Relaxed structures from a DFT study of Hf on Mg's site in MgO (Fm-3m)

They can include metastable forms and reference structures, such as a clean host or a free molecule. Learned potentials proposed many of the starting structures, and made any amorphous part.

A periodic cell (HfMg38O39, charge +2), relaxed in r2SCAN:
78
Lattice="-6.306 4.204 6.306 -6.306 -6.306 4.204 6.306 4.204 6.306" pbc="T T T"
O -2.091 -2.094 2.086
O 0.001 -0.003 2.064
Mg -2.16 -0.002 2.156
Mg -4.142 -4.148 4.199
O -4.207 -2.101 4.198
Mg -2.098 -2.1 4.202
Mg -4.206 -0.005 4.204
O -2.097 -0.001 4.203
Mg 0.001 0 4.232
O -4.212 2.111 4.21
Mg -2.097 2.099 4.204
O 0 2.09 4.204
Mg 2.098 2.099 4.204
O -4.212 -4.216 6.29
O -6.305 -2.108 6.294
Mg -4.206 -2.101 6.297
O -2.096 -2.106 6.299
Mg -6.305 -0.032 6.303
O -4.207 -0.005 6.303
Mg -2.098 -0.006 6.299
O 0.001 -0.008 6.307
Mg -4.144 2.042 6.303
O -6.305 2.133 6.3
O -2.099 2.104 6.306
Mg 0 2.108 6.298
O 2.099 2.103 6.305
O 0.001 4.201 6.301
Mg 2.068 4.201 6.301
Mg -6.305 -4.15 6.364
Mg -2.161 -2.104 8.346
Mg 0.001 0.059 8.349
O -8.405 -2.108 8.406
Mg -6.305 -2.101 8.411
O -4.206 -2.108 8.407
Mg -8.402 -0.007 8.403
O -6.305 -0.006 8.394
Mg -4.207 -0.007 8.404
O -2.091 -0.012 8.415
O -4.212 2.11 8.393
Mg -2.097 2.105 8.404
O 0.001 2.104 8.413
Mg 2.1 2.106 8.403
O -2.098 4.206 8.399
Mg 0.001 4.199 8.395
O 2.1 4.207 8.4
Mg -6.305 2.039 8.459
Mg -4.143 4.203 8.462
Mg 0 6.249 10.445
O -10.543 -2.104 10.506
Mg -8.373 -2.104 10.505
O -2.068 -2.104 10.506
O -8.404 -0.006 10.501
Mg -6.305 -0.011 10.508
O -4.205 -0.006 10.502
O 0.002 -0.034 10.508
Mg -2.16 0.057 10.505
O -6.304 2.106 10.502
Mg -4.205 2.104 10.509
O -2.096 2.102 10.505
Mg 0.001 2.134 10.503
O -4.207 4.203 10.508
Mg -2.098 4.199 10.509
O 0.001 4.208 10.511
O -2.093 6.315 10.515
Mg -8.403 -0.002 12.602
O -6.304 0.008 12.604
Mg -4.207 -0.002 12.604
O -2.092 -0.013 12.596
Mg -6.305 2.098 12.578
O -4.207 2.099 12.605
Mg -2.097 2.104 12.603
Mg -4.206 4.198 12.604
O -2.097 4.2 12.608
Mg -2.162 6.247 12.608
Hf 0.001 8.406 12.608
O -6.305 2.102 14.744
Mg -4.143 2.1 14.652
O -4.212 4.192 14.72

A periodic cell (HfMg38O39, atomic moments summing to 1.4 μB), relaxed in r2SCAN:
78
Lattice="-6.306 4.204 6.306 -6.306 -6.306 4.204 6.306 4.204 6.306" pbc="T T T"
O -2.103 -2.106 2.107
Mg -2.133 0 2.122
O -0.001 0.003 2.186
Mg -4.152 -4.148 4.2
O -4.18 -2.074 4.2
Mg -2.091 -2.091 4.2
Mg -4.2 0.004 4.209
O -2.1 0.007 4.209
Mg 0.004 0.006 4.218
O -4.201 2.1 4.201
Mg -2.1 2.103 4.206
O -0.001 2.111 4.208
Mg 2.101 2.101 4.198
Mg -6.307 -4.176 6.315
O -4.202 -4.203 6.311
O -6.307 -2.089 6.307
Mg -4.206 -2.101 6.3
O -2.107 -2.101 6.296
Mg -6.317 -0.026 6.31
O -4.207 0.001 6.307
Mg -2.108 0.004 6.303
O -0.006 0 6.291
O -6.401 1.975 6.305
Mg -4.216 2.11 6.303
O -2.102 2.107 6.303
Mg -0.001 2.099 6.301
O 2.081 2.078 6.298
O 4.098 4.106 6.302
Mg 2.077 4.189 6.301
O -8.395 -2.106 8.398
Mg -6.304 -2.103 8.403
O -4.213 -2.102 8.397
Mg -2.133 -2.104 8.378
Mg -8.404 -0.005 8.406
O -6.302 -0.015 8.417
Mg -4.203 -0.002 8.406
O -2.101 -0.003 8.404
Mg 0 0.023 8.385
Mg -6.303 2.075 8.421
O -4.203 2.1 8.403
Mg -2.101 2.1 8.401
O -0.001 2.114 8.39
Mg 2.1 2.104 8.401
Mg -4.171 4.201 8.43
O -2.091 4.2 8.41
Mg 0 4.202 8.404
O 2.091 4.204 8.409
Mg -8.383 -2.091 10.507
O -6.306 -2.104 10.506
O -10.404 -2.006 10.505
O -8.383 0.02 10.509
Mg -6.302 0 10.507
O -4.201 -0.008 10.504
Mg -2.087 -0.012 10.504
O 0.098 0.121 10.502
O -6.297 2.098 10.516
Mg -4.195 2.095 10.504
O -2.096 2.097 10.5
Mg 0.013 2.123 10.497
O -4.196 4.2 10.511
Mg -2.097 4.199 10.507
O 0.004 4.187 10.5
O -2.103 6.301 10.495
Mg 0.003 6.274 10.493
Mg -8.405 -0.003 12.609
O -6.303 -0.012 12.6
Mg -4.204 -0.005 12.601
O -2.103 -0.001 12.606
Mg -6.308 2.092 12.589
O -4.204 2.092 12.598
Mg -2.103 2.095 12.598
Mg -4.213 4.189 12.607
O -2.124 4.173 12.607
Mg -2.15 6.248 12.607
Hf -0.002 8.403 12.607
O -6.303 2.095 14.621
Mg -4.171 2.098 14.685
O -4.201 4.205 14.7

A periodic cell (HfMg38O39, charge +1, atomic moments summing to 0.8 μB), relaxed in r2SCAN:
78
Lattice="-6.306 4.204 6.306 -6.306 -6.306 4.204 6.306 4.204 6.306" pbc="T T T"
O -2.101 -2.101 2.095
Mg -2.136 -0.005 2.159
O 0.002 -0.02 2.173
Mg -4.167 -4.148 4.195
O -4.199 -2.094 4.196
Mg -2.096 -2.102 4.201
Mg -4.208 -0.005 4.205
O -2.105 0.001 4.212
Mg 0.002 0.002 4.226
O -4.209 2.105 4.207
Mg -2.096 2.102 4.204
O 0.002 2.107 4.207
Mg 2.1 2.101 4.204
Mg -6.304 -4.18 6.329
O -4.209 -4.215 6.295
O -6.304 -2.102 6.304
Mg -4.207 -2.105 6.296
O -2.105 -2.111 6.289
Mg -6.304 -0.03 6.31
O -4.199 -0.015 6.305
Mg -2.097 -0.008 6.3
O 0.002 0.003 6.295
O -6.303 2.024 6.323
Mg -4.167 2.038 6.306
O -2.104 2.103 6.303
Mg 0.002 2.104 6.299
O 2.108 2.103 6.303
O -4.22 4.2 6.301
Mg -2.078 4.2 6.302
O 0.002 4.2 6.301
Mg 2.082 4.2 6.302
O 4.224 4.201 6.302
Mg -2.136 -2.105 8.342
O -8.409 -2.108 8.407
Mg -6.304 -2.103 8.408
O -4.199 -2.108 8.406
Mg -8.402 -0.007 8.406
O -6.304 -0.014 8.414
Mg -4.205 -0.007 8.406
O -2.1 -0.009 8.406
Mg 0.002 0.027 8.371
Mg -6.304 2.068 8.437
O -4.201 2.103 8.4
Mg -2.096 2.102 8.401
O 0.002 2.109 8.393
Mg 2.101 2.102 8.401
O -2.104 4.203 8.401
Mg 0.002 4.198 8.399
O 2.107 4.203 8.4
Mg -4.167 4.199 8.465
O -8.41 -0.009 10.504
Mg -6.304 -0.009 10.508
O -4.198 -0.008 10.504
Mg -2.136 0.057 10.501
O 0.002 0.072 10.484
O -6.304 2.091 10.513
Mg -4.205 2.102 10.507
O -2.102 2.11 10.502
Mg 0.002 2.125 10.497
O -4.196 4.205 10.519
Mg -2.094 4.199 10.511
O 0.002 4.197 10.503
O -2.093 6.309 10.513
Mg 0.002 6.274 10.478
Mg -8.402 -0.007 12.603
O -6.304 -0.012 12.6
Mg -4.205 -0.007 12.603
O -2.093 -0.011 12.601
Mg -6.304 2.092 12.581
O -4.197 2.093 12.595
Mg -2.094 2.099 12.602
Mg -4.205 4.196 12.607
O -2.102 4.189 12.611
Mg -2.135 6.242 12.612
Hf 0.002 8.405 12.608
O -6.304 2.115 14.634
Mg -4.166 2.099 14.648
O -4.201 4.195 14.713

A periodic cell (HfMg79O80, charge +2), relaxed in r2SCAN:
160
Lattice="-4.204 8.408 8.408 -8.408 8.408 -4.204 -4.204 -8.408 8.408" pbc="T T T"
O -4.204 4.204 -2.102
O -6.319 6.318 -2.115
O -8.408 8.409 -2.135
Mg -8.409 6.241 -2.037
Hf 0 0 0
O -4.206 2.097 0
Mg -2.167 2.168 0
Mg -8.408 4.192 0.013
O -6.31 4.206 -0.002
Mg -4.217 4.217 0
Mg -10.516 6.302 0.014
O -8.409 6.312 0.002
Mg -6.302 6.301 0.014
O -10.504 8.408 0.001
Mg -8.41 8.408 0.046
Mg -10.516 10.515 0.014
Mg -6.306 0 2.102
O -4.204 0 2.094
O -10.523 2.09 2.115
Mg -8.395 2.108 2.098
O -6.306 2.102 2.102
Mg -4.218 2.108 2.107
O -2.089 2.09 2.089
Mg -10.504 4.218 2.099
O -8.411 4.203 2.107
Mg -6.306 4.204 2.102
O -4.202 4.203 2.098
O -10.509 6.307 2.105
Mg -8.409 6.305 2.109
O -6.306 6.307 2.102
Mg -10.514 8.408 2.111
O -8.407 8.408 2.108
Mg -6.306 8.408 2.102
O -10.509 10.509 2.104
Mg -8.409 10.512 2.109
Mg -10.504 12.598 2.099
Mg -2.167 0 2.167
O -2.102 -4.204 4.204
Mg -6.299 -2.103 4.205
O -4.199 -2.099 4.201
O -10.543 0 4.204
Mg -8.363 0 4.206
O -6.3 0 4.203
Mg -4.215 0 4.217
O -8.407 2.097 4.205
Mg -6.299 2.104 4.205
O -4.199 2.1 4.201
Mg -10.445 2.168 4.205
O -10.516 4.206 4.206
Mg -8.396 4.216 4.204
O -6.302 4.206 4.207
Mg -4.204 4.192 4.192
O -2.102 4.204 4.204
Mg -10.51 6.315 4.205
O -8.405 6.309 4.209
Mg -6.311 6.301 4.191
O -4.204 6.312 4.203
O -10.509 8.408 4.207
Mg -8.421 8.408 4.194
O -6.298 8.408 4.205
Mg -10.51 10.502 4.205
O -8.405 10.508 4.209
O -10.516 12.611 4.206
Mg -4.204 6.241 6.242
Mg -6.371 8.408 6.242
Mg -6.31 -4.189 6.3
O -4.203 -4.202 6.312
Mg -8.394 -2.106 6.312
O -6.304 -2.101 6.305
Mg -4.203 -2.093 6.306
O -8.407 0 6.3
Mg -6.298 0 6.31
O -4.201 0 6.305
O -10.523 2.09 6.293
Mg -8.394 2.107 6.312
O -6.304 2.101 6.305
Mg -4.203 2.094 6.307
O -12.614 4.206 6.301
Mg -10.506 4.218 6.312
O -8.408 4.204 6.306
Mg -6.31 4.19 6.3
O -4.202 4.203 6.312
Mg -12.613 6.315 6.306
O -10.512 6.308 6.308
Mg -8.422 6.302 6.301
O -6.293 6.318 6.319
O -12.615 8.408 6.307
Mg -10.519 8.409 6.303
O -8.409 8.409 6.313
Mg -12.613 10.502 6.306
O -10.512 10.509 6.308
Mg -8.422 10.515 6.301
O -12.614 12.611 6.301
Mg -10.506 12.598 6.312
Mg -10.445 0 6.371
Mg -12.613 2.168 6.371
O -4.204 -6.339 8.408
O -6.301 -4.202 8.407
Mg -4.204 -4.156 8.408
O -8.412 -2.099 8.403
Mg -6.306 -2.093 8.407
O -4.204 -2.095 8.408
O -10.519 0 8.408
Mg -8.395 0 8.419
O -6.307 0 8.405
Mg -4.204 0 8.408
O -12.613 2.097 8.41
Mg -10.506 2.108 8.422
O -8.412 2.1 8.403
Mg -6.306 2.094 8.407
O -4.204 2.096 8.408
Mg -12.612 4.217 8.421
O -10.515 4.202 8.406
Mg -8.421 4.192 8.408
O -6.3 4.203 8.407
Mg -4.204 4.157 8.408
Mg -6.371 6.241 8.408
O -12.617 6.309 8.412
Mg -10.517 6.305 8.408
O -8.41 6.312 8.408
O -4.204 6.339 8.409
Mg -12.602 8.408 8.395
O -10.516 8.408 8.41
Mg -8.454 8.409 8.406
O -6.273 8.409 8.408
O -12.617 10.508 8.412
Mg -10.517 10.512 8.408
Mg -14.65 8.408 10.445
Mg -6.312 -4.189 10.514
Mg -8.408 -2.103 10.504
O -6.308 -2.1 10.508
O -8.41 0 10.504
Mg -6.303 0 10.502
O -10.51 2.102 10.51
Mg -8.408 2.104 10.503
O -6.308 2.101 10.508
O -12.615 4.206 10.515
Mg -10.51 4.204 10.51
O -8.406 4.206 10.506
Mg -6.312 4.19 10.514
O -14.727 6.318 10.523
Mg -12.599 6.301 10.506
O -10.51 6.307 10.51
Mg -8.421 6.301 10.515
O -6.293 6.318 10.497
O -12.613 8.408 10.519
Mg -6.301 -2.106 12.598
Mg -8.406 0 12.567
O -6.313 0 12.611
Mg -10.515 2.108 12.599
O -8.408 2.097 12.611
Mg -6.301 2.107 12.599
Mg -12.6 4.192 12.612
O -10.506 4.202 12.615
Mg -8.408 4.216 12.6
Mg -14.649 6.241 12.613
O -12.611 6.312 12.613
Mg -8.408 2.168 14.649
O -8.408 0 14.747
O -10.497 2.09 14.727

A periodic cell (HfMg79O80, atomic moments summing to 1.4 μB), relaxed in r2SCAN:
160
Lattice="-4.204 8.408 8.408 -8.408 8.408 -4.204 -4.204 -8.408 8.408" pbc="T T T"
O -4.204 4.204 -2.102
Mg -8.411 6.276 -2.083
O -6.307 6.304 -2.104
O -8.409 8.408 -2.006
O -4.198 2.097 -0.003
Mg -2.081 2.087 -0.002
Mg -8.408 4.198 0.004
O -6.303 4.202 -0.002
Mg -4.199 4.201 -0.003
O -8.409 6.298 0.009
Mg -6.306 6.303 0.003
Mg -8.411 8.407 0.027
Mg -6.306 0 2.102
O -4.216 -0.003 2.109
Mg -2.132 -0.002 2.124
O -10.503 2.109 2.091
Mg -8.399 2.107 2.099
O -6.301 2.103 2.097
Mg -4.205 2.101 2.095
O -2.103 2.103 2.098
Mg -10.504 4.213 2.099
O -8.401 4.207 2.1
Mg -6.301 4.204 2.098
O -4.2 4.201 2.096
O -10.51 6.311 2.099
Mg -8.407 6.305 2.103
O -6.304 6.306 2.1
Mg -10.516 8.409 2.103
O -8.411 8.41 2.103
Mg -6.306 8.408 2.102
O -10.512 10.509 2.104
Mg -8.41 10.515 2.106
Mg -10.512 12.609 2.107
O -2.102 -4.204 4.204
Mg -6.308 -2.103 4.207
O -4.209 -2.1 4.205
Mg -2.105 -2.104 4.206
Mg -8.378 0.016 4.206
O -6.304 0.002 4.207
Mg -4.21 -0.001 4.208
O -2.111 0 4.213
O -10.395 0.104 4.205
O -8.375 2.128 4.204
Mg -6.297 2.109 4.202
O -4.202 2.1 4.2
Mg -2.103 2.102 4.207
O -12.508 2.225 4.204
Mg -10.451 2.163 4.205
Mg -12.595 4.237 4.203
O -10.481 4.238 4.203
Mg -8.391 4.219 4.203
O -6.297 4.208 4.199
Mg -4.201 4.2 4.197
O -2.102 4.204 4.204
O -12.61 6.312 4.203
Mg -10.502 6.315 4.202
O -8.402 6.313 4.2
Mg -6.303 6.307 4.198
O -4.201 6.299 4.193
O -10.511 8.41 4.2
Mg -8.412 8.409 4.197
O -6.311 8.41 4.195
Mg -10.51 10.51 4.205
O -8.409 10.511 4.205
O -10.516 12.614 4.206
Mg -6.304 -4.2 6.308
O -4.201 -4.189 6.296
Mg -8.407 -2.103 6.305
O -6.307 -2.1 6.307
Mg -4.204 -2.098 6.302
Mg -10.482 0 6.33
O -8.397 0.001 6.316
Mg -6.305 0 6.312
O -4.207 0 6.307
Mg -12.613 2.131 6.326
O -10.507 2.107 6.319
Mg -8.402 2.105 6.31
O -6.304 2.098 6.307
Mg -4.205 2.098 6.303
O -12.611 4.219 6.316
Mg -10.508 4.212 6.309
O -8.408 4.204 6.306
Mg -6.307 4.196 6.303
O -4.205 4.189 6.296
Mg -12.611 6.311 6.309
O -10.512 6.31 6.306
Mg -8.414 6.303 6.302
O -6.31 6.301 6.293
Mg -4.204 6.277 6.287
O -12.609 8.409 6.305
Mg -10.511 8.408 6.3
O -8.419 8.408 6.296
Mg -6.334 8.408 6.282
Mg -12.612 10.506 6.31
O -10.509 10.508 6.305
Mg -8.409 10.511 6.307
O -12.615 12.597 6.316
Mg -10.511 12.608 6.304
O -6.3 -4.205 8.406
O -8.407 -2.103 8.408
Mg -6.306 -2.101 8.408
O -10.505 -0.002 8.418
Mg -8.404 -0.001 8.415
O -6.305 -0.001 8.412
Mg -4.204 0 8.408
O -12.615 2.109 8.42
Mg -10.513 2.101 8.414
O -8.414 2.096 8.412
Mg -6.314 2.094 8.41
O -4.206 2.096 8.409
Mg -12.614 4.208 8.416
O -10.518 4.2 8.413
Mg -8.425 4.189 8.409
O -6.334 4.171 8.409
Mg -4.22 4.171 8.409
Mg -6.363 6.246 8.408
O -4.306 6.182 8.409
O -12.613 6.308 8.412
Mg -10.518 6.299 8.41
O -8.44 6.28 8.408
O -6.422 8.307 8.408
O -14.705 8.408 8.399
Mg -12.606 8.409 8.404
O -10.512 8.407 8.405
Mg -8.439 8.393 8.406
Hf -4.208 8.404 8.408
Mg -14.711 10.512 8.406
O -12.607 10.508 8.408
Mg -10.507 10.511 8.405
Mg -6.303 -4.2 10.505
Mg -8.406 -2.107 10.506
O -6.304 -2.1 10.508
O -8.405 -0.002 10.509
Mg -6.3 0 10.509
O -10.512 2.102 10.512
Mg -8.409 2.104 10.509
O -6.306 2.097 10.513
O -12.616 4.207 10.516
Mg -10.515 4.204 10.514
O -8.415 4.201 10.512
Mg -6.312 4.195 10.514
O -14.714 6.305 10.514
Mg -12.612 6.308 10.517
O -10.515 6.305 10.515
Mg -8.417 6.301 10.514
O -6.314 6.299 10.521
Mg -14.684 8.409 10.488
O -12.6 8.411 10.503
Mg -6.305 -2.102 12.609
Mg -8.405 0.001 12.586
Mg -10.51 2.105 12.609
O -8.407 2.111 12.603
Mg -12.617 4.208 12.615
O -10.513 4.206 12.615
Mg -8.408 4.21 12.608
Mg -14.734 6.321 12.614
O -12.618 6.312 12.616
O -8.406 0 14.618
O -10.509 2.104 14.716
Mg -8.405 2.132 14.695

A periodic cell (HfMg79O80, charge +1, atomic moments summing to 0.8 μB), relaxed in r2SCAN:
160
Lattice="-4.204 8.408 8.408 -8.408 8.408 -4.204 -4.204 -8.408 8.408" pbc="T T T"
O -4.204 4.204 -2.102
Mg -8.409 6.271 -2.068
O -6.31 6.31 -2.107
O -8.408 8.4 -2.028
Hf 0 0 0
O -4.2 2.098 0
Mg -2.139 2.166 -0.002
Mg -8.408 4.196 0.008
O -6.306 4.202 0.001
Mg -4.213 4.214 0
Mg -10.511 6.301 0.01
O -8.408 6.298 0.01
Mg -6.306 6.3 0.011
Mg -8.411 8.407 0.035
Mg -10.511 10.515 0.01
Mg -6.306 0 2.102
O -4.2 0 2.097
O -10.514 2.097 2.108
Mg -8.402 2.106 2.099
O -6.306 2.099 2.102
Mg -4.21 2.105 2.105
O -2.096 2.096 2.095
Mg -10.509 4.215 2.098
O -8.409 4.2 2.107
Mg -6.306 4.202 2.102
O -4.202 4.2 2.099
O -10.51 6.308 2.105
Mg -8.408 6.303 2.106
O -6.306 6.304 2.103
Mg -10.514 8.408 2.107
O -8.409 8.408 2.105
Mg -6.306 8.408 2.102
O -10.51 10.508 2.104
Mg -8.409 10.513 2.106
Mg -10.509 12.601 2.098
Mg -2.139 -0.001 2.165
O -2.102 -4.204 4.204
Mg -6.304 -2.102 4.204
O -4.203 -2.098 4.2
O -10.528 0 4.205
Mg -8.384 0 4.206
O -6.306 0 4.203
Mg -4.213 0 4.214
O -2.107 0 4.215
O -8.412 2.098 4.205
Mg -6.303 2.102 4.204
O -4.202 2.099 4.2
Mg -10.474 2.166 4.204
O -10.506 4.217 4.206
Mg -8.399 4.214 4.204
O -6.305 4.202 4.205
Mg -4.204 4.197 4.197
O -2.102 4.204 4.204
Mg -10.508 6.313 4.205
O -8.403 6.309 4.207
Mg -6.305 6.301 4.194
O -4.203 6.301 4.197
O -10.508 8.408 4.205
Mg -8.415 8.408 4.194
O -6.307 8.408 4.193
Mg -10.508 10.504 4.205
O -8.404 10.507 4.206
O -10.506 12.599 4.206
O -12.612 14.639 4.212
Mg -6.342 8.409 6.242
Mg -6.306 -4.192 6.3
O -4.204 -4.192 6.299
Mg -8.403 -2.105 6.311
O -6.308 -2.098 6.304
Mg -4.205 -2.096 6.304
O -8.413 0 6.303
Mg -6.304 0 6.309
O -4.205 0 6.307
Mg -12.613 2.134 6.336
O -10.517 2.096 6.3
Mg -8.403 2.105 6.31
O -6.307 2.098 6.304
Mg -4.204 2.096 6.304
O -12.613 4.213 6.311
Mg -10.511 4.215 6.311
O -8.408 4.204 6.306
Mg -6.306 4.193 6.301
O -4.204 4.195 6.302
Mg -12.612 6.312 6.308
O -10.509 6.31 6.308
Mg -8.414 6.303 6.302
O -6.299 6.312 6.313
Mg -4.203 6.274 6.276
O -12.611 8.408 6.305
Mg -10.512 8.408 6.303
O -8.403 8.408 6.309
Mg -12.612 10.504 6.309
O -10.508 10.506 6.308
Mg -8.414 10.514 6.302
O -12.612 12.6 6.313
Mg -10.51 12.6 6.312
Mg -10.474 -0.001 6.37
O -4.204 -6.231 8.4
O -6.311 -4.191 8.407
Mg -4.204 -4.166 8.407
O -8.412 -2.099 8.406
Mg -6.308 -2.095 8.408
O -4.204 -2.095 8.408
O -10.509 0 8.419
Mg -8.402 0 8.419
O -6.308 0 8.407
Mg -4.204 0 8.408
O -12.613 2.107 8.416
Mg -10.511 2.108 8.419
O -8.413 2.099 8.405
Mg -6.308 2.096 8.408
O -4.204 2.095 8.408
Mg -12.612 4.211 8.415
O -10.511 4.206 8.408
Mg -8.417 4.194 8.408
O -6.31 4.191 8.407
Mg -4.204 4.166 8.41
Mg -6.342 6.242 8.409
O -12.614 6.31 8.412
Mg -10.513 6.306 8.408
O -8.404 6.31 8.407
Mg -12.603 8.408 8.398
O -10.51 8.408 8.409
Mg -8.432 8.408 8.407
O -6.288 8.408 8.407
O -12.613 10.506 8.412
Mg -10.512 10.51 8.409
Mg -14.678 8.409 10.448
Mg -6.307 -4.193 10.514
Mg -8.408 -2.105 10.507
O -6.306 -2.1 10.508
O -8.407 0 10.507
Mg -6.302 0 10.505
O -10.511 2.105 10.51
Mg -8.408 2.105 10.506
O -6.306 2.1 10.508
O -12.614 4.207 10.514
Mg -10.51 4.206 10.51
O -8.407 4.208 10.506
Mg -6.307 4.193 10.515
O -14.72 6.312 10.518
Mg -12.606 6.303 10.507
O -10.51 6.309 10.51
Mg -8.414 6.303 10.513
O -6.303 6.311 10.504
O -12.616 8.408 10.515
Mg -6.305 -2.106 12.602
Mg -8.405 0.002 12.578
O -6.301 0 12.602
Mg -10.51 2.108 12.601
O -8.408 2.11 12.602
Mg -6.305 2.107 12.602
Mg -12.603 4.194 12.612
O -10.51 4.206 12.612
Mg -8.408 4.212 12.604
Mg -14.678 6.242 12.614
O -12.616 6.31 12.613
O -8.408 0.008 14.64
O -10.506 2.098 14.719
Mg -8.408 2.137 14.681

A periodic cell (HfMg38O39, charge +2), relaxed in HSE06:
78
Lattice="-6.306 4.204 6.306 -6.306 -6.306 4.204 6.306 4.204 6.306" pbc="T T T"
O -2.092 -2.091 2.088
O 0.001 0.002 2.075
Mg -2.165 0.001 2.159
Mg -4.141 -4.143 4.198
O -4.207 -2.1 4.197
Mg -2.098 -2.098 4.204
Mg -4.207 -0.006 4.206
O -2.097 0.002 4.202
Mg 0.001 0.005 4.236
O -4.211 2.109 4.211
Mg -2.096 2.103 4.202
O 0.003 2.097 4.196
Mg 2.101 2.103 4.203
O -4.213 -4.216 6.291
O -6.306 -2.108 6.293
Mg -4.207 -2.101 6.296
O -2.098 -2.106 6.299
Mg -6.305 -0.039 6.309
O -4.207 -0.006 6.305
Mg -2.097 -0.007 6.297
O 0.001 -0.01 6.305
Mg -4.137 2.037 6.303
O -6.303 2.123 6.305
O -2.096 2.103 6.303
Mg 0.002 2.107 6.292
O 2.1 2.104 6.304
O -4.222 4.201 6.301
Mg -2.059 4.202 6.303
O 4.226 4.2 6.301
Mg -6.306 -4.143 6.358
Mg -2.165 -2.106 8.341
Mg 0.001 0.058 8.34
O -8.403 -2.105 8.408
Mg -6.304 -2.094 8.41
O -4.206 -2.105 8.407
Mg -8.403 -0.004 8.406
O -6.306 0.001 8.401
Mg -4.207 -0.004 8.405
O -2.092 -0.014 8.413
O -4.213 2.113 8.393
Mg -2.098 2.103 8.401
O 0 2.099 8.407
Mg 2.098 2.102 8.403
O -2.098 4.204 8.402
Mg 0.001 4.193 8.398
O 2.099 4.203 8.401
Mg -6.305 2.041 8.466
Mg -4.139 4.204 8.467
Mg 0.002 6.239 10.446
O -6.304 -2.103 10.506
Mg -4.244 -2.103 10.506
O -8.405 -0.005 10.504
Mg -6.305 -0.007 10.515
O -4.207 -0.004 10.502
O 0 -0.026 10.501
Mg -2.166 0.061 10.504
O -6.306 2.11 10.5
Mg -4.208 2.106 10.508
O -2.098 2.104 10.502
Mg 0.001 2.135 10.5
O -4.207 4.206 10.509
Mg -2.097 4.199 10.513
O 0.001 4.204 10.516
O -2.09 6.314 10.518
Mg -8.403 -0.003 12.606
O -6.306 0.002 12.61
Mg -4.207 -0.004 12.603
O -2.092 -0.012 12.596
Mg -6.305 2.094 12.568
O -4.207 2.097 12.604
Mg -2.098 2.103 12.602
Mg -4.206 4.197 12.605
O -2.097 4.198 12.612
Mg -2.164 6.24 12.61
Mg -4.138 2.097 14.646
O -6.304 2.095 14.729
O -4.212 4.189 14.72
Hf -6.304 2.102 16.811

A periodic cell (HfMg38O39, charge +1, net moment 1 μB), relaxed in HSE06:
78
Lattice="-6.306 4.204 6.306 -6.306 -6.306 4.204 6.306 4.204 6.306" pbc="T T T"
O -2.101 -2.101 2.095
Mg -2.136 -0.005 2.159
O 0.002 -0.02 2.173
Mg -4.167 -4.148 4.195
O -4.199 -2.094 4.196
Mg -2.096 -2.102 4.201
Mg -4.208 -0.005 4.205
O -2.105 0.001 4.212
Mg 0.002 0.002 4.226
O -4.209 2.105 4.207
Mg -2.096 2.102 4.204
O 0.002 2.107 4.207
Mg 2.1 2.101 4.204
Mg -6.304 -4.18 6.329
O -4.209 -4.215 6.295
O -6.304 -2.102 6.304
Mg -4.207 -2.105 6.296
O -2.105 -2.111 6.289
Mg -6.304 -0.03 6.31
O -4.199 -0.015 6.305
Mg -2.097 -0.008 6.3
O 0.002 0.003 6.295
O -6.303 2.024 6.323
Mg -4.167 2.038 6.306
O -2.104 2.103 6.303
Mg 0.002 2.104 6.299
O 2.108 2.103 6.303
O -4.22 4.2 6.301
Mg -2.078 4.2 6.302
O 0.002 4.2 6.301
Mg 2.082 4.2 6.302
O 4.224 4.201 6.302
Mg -2.136 -2.105 8.342
O -8.409 -2.108 8.407
Mg -6.304 -2.103 8.408
O -4.199 -2.108 8.406
Mg -8.402 -0.007 8.406
O -6.304 -0.014 8.414
Mg -4.205 -0.007 8.406
O -2.1 -0.009 8.406
Mg 0.002 0.027 8.371
Mg -6.304 2.068 8.437
O -4.201 2.103 8.4
Mg -2.096 2.102 8.401
O 0.002 2.109 8.393
Mg 2.101 2.102 8.401
O -2.104 4.203 8.401
Mg 0.002 4.198 8.399
O 2.107 4.203 8.4
Mg -4.167 4.199 8.465
O -8.41 -0.009 10.504
Mg -6.304 -0.009 10.508
O -4.198 -0.008 10.504
Mg -2.136 0.057 10.501
O 0.002 0.072 10.484
O -6.304 2.091 10.513
Mg -4.205 2.102 10.507
O -2.102 2.11 10.502
Mg 0.002 2.125 10.497
O -4.196 4.205 10.519
Mg -2.094 4.199 10.511
O 0.002 4.197 10.503
O -2.093 6.309 10.513
Mg 0.002 6.274 10.478
Mg -8.402 -0.007 12.603
O -6.304 -0.012 12.6
Mg -4.205 -0.007 12.603
O -2.093 -0.011 12.601
Mg -6.304 2.092 12.581
O -4.197 2.093 12.595
Mg -2.094 2.099 12.602
Mg -4.205 4.196 12.607
O -2.102 4.189 12.611
Mg -2.135 6.242 12.612
Hf 0.002 8.405 12.608
O -6.304 2.115 14.634
Mg -4.166 2.099 14.648
O -4.201 4.195 14.713
